Computed properties of Sn5CdTe5Se (Cm)

This crystal was modelled from Sn5GeSe6 (C2/m) by replacing Ge by Cd, then replacing 83.3% of the Se by Te in an ordered pattern.

Structure relaxed by r2SCAN in the program VASP. Relaxed separately: PBEsol (GPAW) and the machine-learned potential PET-MAD-S 1.6.

Computing times, on virtual CPUs of a shared Intel Xeon server
Method | k-points | One run
r2SCAN (VASP) | 5×5×4 | not given
r2SCAN (GPAW) | 5×5×4 | 32 min on 8 CPUs
PBEsol (GPAW) | 5×5×4 | 4.6 min on 6 CPUs
HSE06 (VASP) | 3×3×2 | not given
PET-MAD-S 1.6 | n/a | under 1 s on 1 CPU
One run is the wall time to compute the 12-atom cell from scratch, at fixed geometry with those k-points, plus any analysis of its bands, orbitals and charges, which differs between methods.

{"space_group": "Cm (No. 8)", "abc_angstrom": [7.873, 13.193, 7.729], "angles": [90, 110.07, 90], "sites": [["Cd", "2a", 0.5371, 0, 0.4788], ["Te", "2a", 0.238, 0, 0.7567], ["Se", "2a", 0.7264, 0, 0.2364], ["Te", "4b", 0.225, 0.3356, 0.7405], ["Te", "4b", 0.2448, 0.16, 0.2603], ["Sn", "2a", 0.0085, 0, 0.9993], ["Sn", "4b", 0.019, 0.3408, 0.0119], ["Sn", "4b", 0.0062, 0.1654, 0.5016]]}

Cd has 1 Se at 2.77 and 4 Te at 2.99 to 3.15 Å; Sn has 1 Se at 2.85 to 3.33 and 5 Te at 3.02 to 3.44 Å.

Property | r2SCAN | PBEsol | PET-MAD-S 1.6
Formation energy (eV/atom) | −0.306 | −0.295 | −0.328
Volume per atom (Å³) | 31.42 | 29.44 | 31.63
Bulk modulus (GPa) | n/a | n/a | 28

It has no band gap in r2SCAN. The hybrid B1WC in the program VASP has no result, as it ends with partly filled bands, in which exact exchange at long range can trap a run.

At 0 K, PET-MAD-S 1.6 finds no imaginary vibration at the zone centre. Its r2SCAN energy of mixing from Sn5CdSe6 and Sn5CdTe6 in the C2/m structure is +5 meV/atom.